Crystal record: LaGd2Al3F18 (Immm)

This crystal was derived from LaFeF6 (Fm-3m) by replacing Fe by Al, then replacing 66.7% of the La by Gd in an ordered pattern.

Method
Our DFT code relaxed the cell in PBEsol, with our DFT code's soft PAW datasets, plane waves to 420 eV, Gaussian smearing of 0.02 eV. That geometry also served for the hybrid HSE06 (VASP). A copy was also relaxed with the machine-learned potential SevenNet-0.

Computing times, on virtual CPUs of a shared AMD EPYC server
Method | k-points | One run
PBEsol (our DFT code) | 4×4×4 | 2.1 min on 2 CPUs
r2SCAN (our DFT code) | 4×4×4 | 65 s on 2 CPUs
HISS (our DFT code) | 3×3×3 | 1.8 min on 6 CPUs
HSE06 (VASP) | 2×2×2 | not given
SevenNet-0 | n/a | under 1 s on 1 CPU
One run is the wall time to compute the 24-atom cell from scratch, at fixed geometry with those k-points, plus any analysis of its bands, orbitals and charges, which differs between methods. Semilocal runs correct the energies, forces and stresses of HISS (our DFT code) for a coarse k-mesh, and a single run's time leaves them out.

PBEsol: Without U the 4f levels lie too near the Fermi level. HSE06: An open 4f shell can settle in one of several states. Bulk LaGd2Al3F18 was computed with parallel spins. At its relaxed geometry under PBEsol, one antiparallel start ends within 15 meV per magnetic atom, so the true order is left open.

Structure
The crystal is orthorhombic, Immm (No. 71), with a = 5.729 Å, b = 8.112 Å, c = 17.222 Å. Its sites are F 8l (0, 0.274, 0.3296), 4g (0, 0.281, 0), 8m (0.278, 0, 0.0967), 8m (0.274, 0, 0.4253), 8m (0.276, 0, 0.2454); Al 4j (1/2, 0, 0.1713), 2d (0, 1/2, 0); Gd 4i (0, 0, 0.3346); La 2a (0, 0, 0). La has 6 F at 2.28 to 2.31 Å; Gd has 6 F at 2.21 to 2.22 Å; Al has 6 F at 1.78 to 1.83 Å.

Stability
At 0 K, PBEsol finds a vibration that is very soft or unstable.

Properties
Property | Method and value
Band gap (eV) | PBEsol gives 4.62, HSE06 gives 9.34
Formation energy (eV/atom) | PBEsol gives −3.799, SevenNet-0 gives −3.794
Spin moment per atom (μB) | PBEsol gives 0.58, HSE06 gives 0.58
Volume per atom (Å³) | PBEsol gives 16.67, SevenNet-0 gives 17.13

In PBEsol the valence edge is mainly Gd f and F p; the conduction edge is mainly Gd f.